Relaxed structures: PdIn6

In PdIn6, every In atom was replaced by Al, Ga, Sn or Tl. Each began in the structure of PdIn6, and the atoms and the lattice relaxed within its symmetry.

PdIn6 (P4/mmm), relaxed in r2SCAN (our DFT code):
{"group": "P4/mmm", "cell": {"a": 4.532, "c": 8.369}, "sites": [["In", "1b", 0, 0, 0.5], ["In", "1d", 0.5, 0.5, 0.5], ["In", "4i", 0, 0.5, 0.195], ["Pd", "1a", 0, 0, 0]]}

PdIn6 (P4/mmm), relaxed in PBEsol (VASP):
{"group": "P4/mmm", "cell": {"a": 4.516, "c": 8.244}, "sites": [["In", "1b", 0, 0, 0.5], ["In", "1d", 0.5, 0.5, 0.5], ["In", "4i", 0, 0.5, 0.1958], ["Pd", "1a", 0, 0, 0]]}

PdIn6 (P4/mmm), relaxed in LDA+SOC (our DFT code):
{"group": "P4/mmm", "cell": {"a": 4.433, "c": 8.218}, "sites": [["In", "1b", 0, 0, 0.5], ["In", "1d", 0.5, 0.5, 0.5], ["In", "4i", 0, 0.5, 0.1964], ["Pd", "1a", 0, 0, 0]]}

PdIn6 (P4/mmm), relaxed in SOGGA (VASP):
{"group": "P4/mmm", "cell": {"a": 4.491, "c": 8.18}, "sites": [["In", "1b", 0, 0, 0.5], ["In", "1d", 0.5, 0.5, 0.5], ["In", "4i", 0, 0.5, 0.1965], ["Pd", "1a", 0, 0, 0]]}

PdIn6 (P4/mmm), relaxed in HSE06 (our DFT code):
{"group": "P4/mmm", "cell": {"a": 4.613, "c": 8.16}, "sites": [["In", "1b", 0, 0, 0.5], ["In", "1d", 0.5, 0.5, 0.5], ["In", "4i", 0, 0.5, 0.1954], ["Pd", "1a", 0, 0, 0]]}

PdIn6 (P4/mmm), relaxed in HSE12s+SOC (our DFT code):
{"group": "P4/mmm", "cell": {"a": 4.605, "c": 8.156}, "sites": [["In", "1b", 0, 0, 0.5], ["In", "1d", 0.5, 0.5, 0.5], ["In", "4i", 0, 0.5, 0.1954], ["Pd", "1a", 0, 0, 0]]}

PdAl6 (P4/mmm), unstable to distortion according to a learned potential, relaxed in r2SCAN (our DFT code):
{"group": "P4/mmm", "cell": {"a": 4.058, "c": 7.086}, "sites": [["Al", "1b", 0, 0, 0.5], ["Al", "1d", 0.5, 0.5, 0.5], ["Al", "4i", 0, 0.5, 0.2161], ["Pd", "1a", 0, 0, 0]]}

PdAl6 (P4/mmm), unstable to distortion according to a learned potential, relaxed in PBEsol (VASP):
{"group": "P4/mmm", "cell": {"a": 4.062, "c": 7.112}, "sites": [["Al", "1b", 0, 0, 0.5], ["Al", "1d", 0.5, 0.5, 0.5], ["Al", "4i", 0, 0.5, 0.214], ["Pd", "1a", 0, 0, 0]]}

PdAl6 (P4/mmm), unstable to distortion according to a learned potential, relaxed in LDA+SOC (our DFT code):
{"group": "P4/mmm", "cell": {"a": 4.031, "c": 7.047}, "sites": [["Al", "1b", 0, 0, 0.5], ["Al", "1d", 0.5, 0.5, 0.5], ["Al", "4i", 0, 0.5, 0.2137], ["Pd", "1a", 0, 0, 0]]}

PdAl6 (P4/mmm), unstable to distortion according to a learned potential, relaxed in SOGGA (VASP):
{"group": "P4/mmm", "cell": {"a": 4.055, "c": 7.083}, "sites": [["Al", "1b", 0, 0, 0.5], ["Al", "1d", 0.5, 0.5, 0.5], ["Al", "4i", 0, 0.5, 0.2141], ["Pd", "1a", 0, 0, 0]]}

PdAl6 (P4/mmm), unstable to distortion according to a learned potential, relaxed in HSE06 (our DFT code):
{"group": "P4/mmm", "cell": {"a": 4.111, "c": 7.002}, "sites": [["Al", "1b", 0, 0, 0.5], ["Al", "1d", 0.5, 0.5, 0.5], ["Al", "4i", 0, 0.5, 0.2136], ["Pd", "1a", 0, 0, 0]]}

PdAl6 (P4/mmm), unstable to distortion according to a learned potential, relaxed in HSE12s+SOC (our DFT code):
{"group": "P4/mmm", "cell": {"a": 4.101, "c": 7.012}, "sites": [["Al", "1b", 0, 0, 0.5], ["Al", "1d", 0.5, 0.5, 0.5], ["Al", "4i", 0, 0.5, 0.2138], ["Pd", "1a", 0, 0, 0]]}

PdGa6 (P4/mmm), unstable to distortion according to a learned potential, relaxed in PBEsol (VASP):
{"group": "P4/mmm", "cell": {"a": 4.332, "c": 6.574}, "sites": [["Ga", "1b", 0, 0, 0.5], ["Ga", "1d", 0.5, 0.5, 0.5], ["Ga", "4i", 0, 0.5, 0.2188], ["Pd", "1a", 0, 0, 0]]}

PdGa6 (P4/mmm), unstable to distortion according to a learned potential, relaxed in LDA+SOC (our DFT code):
{"group": "P4/mmm", "cell": {"a": 4.283, "c": 6.509}, "sites": [["Ga", "1b", 0, 0, 0.5], ["Ga", "1d", 0.5, 0.5, 0.5], ["Ga", "4i", 0, 0.5, 0.2191], ["Pd", "1a", 0, 0, 0]]}

PdGa6 (P4/mmm), unstable to distortion according to a learned potential, relaxed in SOGGA (VASP):
{"group": "P4/mmm", "cell": {"a": 4.305, "c": 6.536}, "sites": [["Ga", "1b", 0, 0, 0.5], ["Ga", "1d", 0.5, 0.5, 0.5], ["Ga", "4i", 0, 0.5, 0.2194], ["Pd", "1a", 0, 0, 0]]}

PdSn6 (P4/mmm), unstable to distortion according to a learned potential, relaxed in PBEsol (VASP):
{"group": "P4/mmm", "cell": {"a": 4.596, "c": 8.206}, "sites": [["Pd", "1a", 0, 0, 0], ["Sn", "1b", 0, 0, 0.5], ["Sn", "1d", 0.5, 0.5, 0.5], ["Sn", "4i", 0, 0.5, 0.1989]]}

PdSn6 (P4/mmm), unstable to distortion according to a learned potential, relaxed in LDA+SOC (our DFT code):
{"group": "P4/mmm", "cell": {"a": 4.554, "c": 8.139}, "sites": [["Pd", "1a", 0, 0, 0], ["Sn", "1b", 0, 0, 0.5], ["Sn", "1d", 0.5, 0.5, 0.5], ["Sn", "4i", 0, 0.5, 0.1984]]}

PdSn6 (P4/mmm), unstable to distortion according to a learned potential, relaxed in SOGGA (VASP):
{"group": "P4/mmm", "cell": {"a": 4.568, "c": 8.157}, "sites": [["Pd", "1a", 0, 0, 0], ["Sn", "1b", 0, 0, 0.5], ["Sn", "1d", 0.5, 0.5, 0.5], ["Sn", "4i", 0, 0.5, 0.1994]]}

PdSn6 (P4/mmm), unstable to distortion according to a learned potential, relaxed in HSE06 (our DFT code):
{"group": "P4/mmm", "cell": {"a": 4.574, "c": 8.494}, "sites": [["Pd", "1a", 0, 0, 0], ["Sn", "1b", 0, 0, 0.5], ["Sn", "1d", 0.5, 0.5, 0.5], ["Sn", "4i", 0, 0.5, 0.1951]]}

PdSn6 (P4/mmm), unstable to distortion according to a learned potential, relaxed in HSE12s+SOC (our DFT code):
{"group": "P4/mmm", "cell": {"a": 4.569, "c": 8.5}, "sites": [["Pd", "1a", 0, 0, 0], ["Sn", "1b", 0, 0, 0.5], ["Sn", "1d", 0.5, 0.5, 0.5], ["Sn", "4i", 0, 0.5, 0.1948]]}

PdTl6 (P4/mmm), relaxed in PBEsol (VASP):
{"group": "P4/mmm", "cell": {"a": 4.743, "c": 8.313}, "sites": [["Pd", "1a", 0, 0, 0], ["Tl", "1b", 0, 0, 0.5], ["Tl", "1d", 0.5, 0.5, 0.5], ["Tl", "4i", 0, 0.5, 0.195]]}

PdTl6 (P4/mmm), relaxed in LDA+SOC (our DFT code):
{"group": "P4/mmm", "cell": {"a": 4.642, "c": 8.177}, "sites": [["Pd", "1a", 0, 0, 0], ["Tl", "1b", 0, 0, 0.5], ["Tl", "1d", 0.5, 0.5, 0.5], ["Tl", "4i", 0, 0.5, 0.1963]]}

PdTl6 (P4/mmm), relaxed in SOGGA (VASP):
{"group": "P4/mmm", "cell": {"a": 4.711, "c": 8.244}, "sites": [["Pd", "1a", 0, 0, 0], ["Tl", "1b", 0, 0, 0.5], ["Tl", "1d", 0.5, 0.5, 0.5], ["Tl", "4i", 0, 0.5, 0.1957]]}

PdTl6 (P4/mmm), relaxed in HSE06 (our DFT code):
{"group": "P4/mmm", "cell": {"a": 4.844, "c": 8.363}, "sites": [["Pd", "1a", 0, 0, 0], ["Tl", "1b", 0, 0, 0.5], ["Tl", "1d", 0.5, 0.5, 0.5], ["Tl", "4i", 0, 0.5, 0.1929]]}

PdTl6 (P4/mmm), relaxed in HSE12s+SOC (our DFT code):
{"group": "P4/mmm", "cell": {"a": 4.8, "c": 8.364}, "sites": [["Pd", "1a", 0, 0, 0], ["Tl", "1b", 0, 0, 0.5], ["Tl", "1d", 0.5, 0.5, 0.5], ["Tl", "4i", 0, 0.5, 0.1932]]}

PdTl6 (P4/mmm), held on the lattice of PdIn6, relaxed in r2SCAN (our DFT code):
{"group": "P4/mmm", "cell": {"a": 4.532, "c": 8.368}, "sites": [["Pd", "1a", 0, 0, 0], ["Tl", "1b", 0, 0, 0.5], ["Tl", "1d", 0.5, 0.5, 0.5], ["Tl", "4i", 0, 0.5, 0.1977]]}

PdTl6 (P4/mmm), held on the lattice of PdIn6, relaxed in PBEsol (VASP):
{"group": "P4/mmm", "cell": {"a": 4.517, "c": 8.243}, "sites": [["Pd", "1a", 0, 0, 0], ["Tl", "1b", 0, 0, 0.5], ["Tl", "1d", 0.5, 0.5, 0.5], ["Tl", "4i", 0, 0.5, 0.199]]}

PdTl6 (P4/mmm), held on the lattice of PdIn6, relaxed in LDA+SOC (our DFT code):
{"group": "P4/mmm", "cell": {"a": 4.433, "c": 8.219}, "sites": [["Pd", "1a", 0, 0, 0], ["Tl", "1b", 0, 0, 0.5], ["Tl", "1d", 0.5, 0.5, 0.5], ["Tl", "4i", 0, 0.5, 0.1997]]}

PdTl6 (P4/mmm), held on the lattice of PdIn6, relaxed in SOGGA (VASP):
{"group": "P4/mmm", "cell": {"a": 4.491, "c": 8.184}, "sites": [["Pd", "1a", 0, 0, 0], ["Tl", "1b", 0, 0, 0.5], ["Tl", "1d", 0.5, 0.5, 0.5], ["Tl", "4i", 0, 0.5, 0.1996]]}

PdTl6 (P4/mmm), held on the lattice of PdIn6, relaxed in HSE06 (our DFT code):
{"group": "P4/mmm", "cell": {"a": 4.613, "c": 8.158}, "sites": [["Pd", "1a", 0, 0, 0], ["Tl", "1b", 0, 0, 0.5], ["Tl", "1d", 0.5, 0.5, 0.5], ["Tl", "4i", 0, 0.5, 0.1977]]}

PdTl6 (P4/mmm), held on the lattice of PdIn6, relaxed in HSE12s+SOC (our DFT code):
{"group": "P4/mmm", "cell": {"a": 4.605, "c": 8.158}, "sites": [["Pd", "1a", 0, 0, 0], ["Tl", "1b", 0, 0, 0.5], ["Tl", "1d", 0.5, 0.5, 0.5], ["Tl", "4i", 0, 0.5, 0.1976]]}
